Relaxed structures: Ga3PAs2

The amount of Sn in Ga3PAs2 was varied, by putting it in place of one Ga atom (next to 2 As and 2 P) in cells of 48, 24 and 12 atoms. In each cell the atoms and the lattice relaxed.

Sn substituting for Ga (next to 2 As and 2 P) in Ga3PAs2 (C222), 4.17% Sn, relaxed in r2SCAN:
48
Lattice="-2.8307 8.4482 5.6334 -2.7978 -8.4361 5.6316 11.2519 -0.0219 -0.0025" pbc="T T T"
Ga 7.009 -1.455 1.42
Ga 1.397 -1.411 1.387
Ga 9.871 1.424 1.425
Ga 4.27 1.4 1.455
P -0.082 -2.741 2.73
P 5.64 -2.834 2.816
As 2.81 -0.011 2.83
As 8.422 0.001 2.809
P -0.017 2.822 2.831
P 5.62 2.816 2.821
Ga 4.205 4.214 4.145
Sn 1.414 -4.225 4.168
Ga 7.04 -4.234 4.156
Ga -1.416 -1.408 4.209
Ga 4.286 -1.424 4.19
Ga 1.375 1.444 4.203
Ga 7.001 1.436 4.207
Ga -1.41 4.222 4.172
As 5.644 -5.608 5.636
As 8.437 -2.853 5.628
As 0.001 -0.006 5.617
As 5.638 0 5.638
As -2.819 2.848 5.638
As 2.818 2.83 5.618
As -0.007 5.604 5.638
As 5.596 5.596 5.617
As 2.797 8.433 5.634
As -0.08 -5.693 5.722
As 2.903 -2.758 5.729
Ga -1.399 1.411 7.025
Ga 4.242 1.432 7.047
Ga 4.264 -4.251 7.139
Ga -1.438 -4.196 7.133
Ga 7.005 -1.458 7.054
Ga 1.354 -1.411 7.09
Ga 1.436 4.232 7.071
Ga 6.984 4.194 7.063
As -2.814 0.001 8.45
P 0.082 2.739 8.371
P 5.608 2.819 8.441
P -0.006 -2.819 8.452
P 5.649 -2.837 8.462
As 2.829 -0.008 8.454
Ga 4.251 -1.466 9.833
Ga -1.381 -1.436 9.841
Ga -4.29 1.424 9.804
Ga 1.414 1.408 9.86
As 5.606 -0.006 11.255

Sn substituting for Ga (next to 2 As and 2 P) in Ga3PAs2 (C222), 4.17% Sn, relaxed in PBEsol:
48
Lattice="-2.8246 8.4339 5.6232 -2.7929 -8.4228 5.6223 11.2282 -0.0212 -0.0034" pbc="T T T"
Ga 6.994 -1.454 1.417
Ga 1.395 -1.411 1.384
Ga 9.851 1.424 1.421
Ga 4.265 1.399 1.452
P -0.081 -2.737 2.725
P 5.628 -2.829 2.81
As 2.802 -0.009 2.824
As 8.405 0.001 2.802
P -0.016 2.818 2.824
P 5.608 2.812 2.817
Ga 7.025 -4.227 4.144
Ga 4.197 4.207 4.136
Sn 1.41 -4.219 4.163
Ga -1.411 -1.408 4.203
Ga 4.277 -1.422 4.178
Ga 1.371 1.445 4.195
Ga 6.985 1.434 4.198
Ga -1.408 4.215 4.16
As 5.633 -5.597 5.625
As 8.418 -2.85 5.617
As 0.001 -0.004 5.607
As 5.625 -0.001 5.628
As -2.813 2.845 5.626
As 2.811 2.828 5.609
As -0.008 5.592 5.626
As 5.585 5.586 5.608
As 2.791 8.418 5.622
As -0.084 -5.687 5.715
As 2.899 -2.751 5.721
Ga 6.988 -1.458 7.04
Ga -1.398 1.411 7.013
Ga 4.233 1.431 7.034
Ga -1.435 -4.188 7.123
Ga 4.253 -4.247 7.129
Ga 1.347 -1.41 7.078
Ga 1.431 4.226 7.063
Ga 6.97 4.185 7.054
P -0.006 -2.815 8.439
P 5.635 -2.831 8.446
As -2.809 -0.001 8.434
As 2.823 -0.007 8.439
P 0.081 2.734 8.356
P 5.594 2.814 8.424
Ga 4.242 -1.466 9.816
Ga -1.378 -1.437 9.823
Ga -4.282 1.42 9.783
Ga 1.408 1.408 9.844
As 5.593 -0.006 11.235

Sn substituting for Ga (next to 2 As and 2 P) in Ga3PAs2 (C222), 8.33% Sn, relaxed in r2SCAN:
24
Lattice="5.6671 -0.0001 5.671 -5.6671 0.0001 5.671 2.8337 -8.4336 0" pbc="T T T"
Ga 1.436 -7.022 1.401
Ga 1.398 -1.411 1.401
As -0.011 -8.4 2.843
P 2.923 -5.705 2.753
P -0.089 -2.729 2.753
As 2.844 -0.033 2.843
Ga -1.478 -6.992 4.215
Ga 4.261 -7.029 4.248
Sn 1.417 -4.217 4.188
Ga -1.427 -1.404 4.248
Ga 4.312 -1.441 4.215
As 5.671 -5.595 5.668
As -2.837 -2.839 5.668
As 0 0 5.67
As -0.077 -5.686 5.76
As 2.911 -2.748 5.76
Ga 1.462 -7.028 7.145
Ga 1.371 -1.406 7.145
Ga -1.413 -4.188 7.159
Ga 4.246 -4.246 7.159
P 2.823 -5.605 8.508
P 0.011 -2.828 8.508
Ga 1.417 -4.217 9.86
As 0 0 11.314

Sn substituting for Ga (next to 2 As and 2 P) in Ga3PAs2 (C222), 8.33% Sn, relaxed in PBEsol:
24
Lattice="5.6575 0.0003 5.6614 -5.6575 -0.0003 5.6614 2.8283 -8.4112 0" pbc="T T T"
Ga 1.433 -7.002 1.4
Ga 1.396 -1.409 1.4
P 2.916 -5.689 2.749
P -0.088 -2.722 2.749
As -0.01 -8.381 2.837
As 2.838 -0.031 2.837
Ga -1.477 -6.975 4.205
Ga 4.251 -7.007 4.241
Sn 1.414 -4.206 4.184
Ga -1.423 -1.404 4.241
Ga 4.305 -1.436 4.205
As 5.662 -5.578 5.657
As -2.833 -2.833 5.657
As 0 0 5.658
As -0.081 -5.673 5.753
As 2.909 -2.738 5.753
Ga 1.463 -7.009 7.132
Ga 1.366 -1.402 7.132
Ga -1.411 -4.172 7.151
Ga 4.24 -4.239 7.151
P 2.816 -5.591 8.494
P 0.012 -2.82 8.494
Ga 1.414 -4.206 9.839
As 0 0 11.296

Sn substituting for Ga (next to 2 As and 2 P) in Ga3PAs2 (C222), 16.7% Sn, relaxed in r2SCAN:
12
Lattice="-5.7064 0.041 0 0 0 -5.7062 -2.7917 -8.5046 0" pbc="T T T"
As -5.729 -5.699 -5.603
As -2.769 -2.765 -5.603
Ga -4.184 -7.106 -4.264
Ga -4.314 -1.358 -4.264
Ga -1.396 -4.252 -4.21
P -2.71 -5.759 -2.93
P -5.788 -2.704 -2.93
As -2.853 0.021 -2.825
Ga -7.09 -7.044 -1.452
Sn -4.249 -4.232 -1.522
Ga -1.408 -1.419 -1.452
As 0 0 -0.033

Sn substituting for Ga (next to 2 As and 2 P) in Ga3PAs2 (C222), 16.7% Sn, relaxed in PBEsol:
12
Lattice="-5.6872 0.0309 0 0 0 -5.6989 -2.7974 -8.4879 0" pbc="T T T"
As -5.726 -5.698 -5.597
As -2.759 -2.759 -5.597
Ga -4.183 -7.093 -4.26
Ga -4.301 -1.364 -4.26
Ga -1.399 -4.244 -4.198
P -2.721 -5.743 -2.927
P -5.763 -2.714 -2.927
As -2.844 0.015 -2.826
Ga -7.085 -7.036 -1.453
Sn -4.242 -4.229 -1.509
Ga -1.4 -1.421 -1.453
As 0 0 -0.035
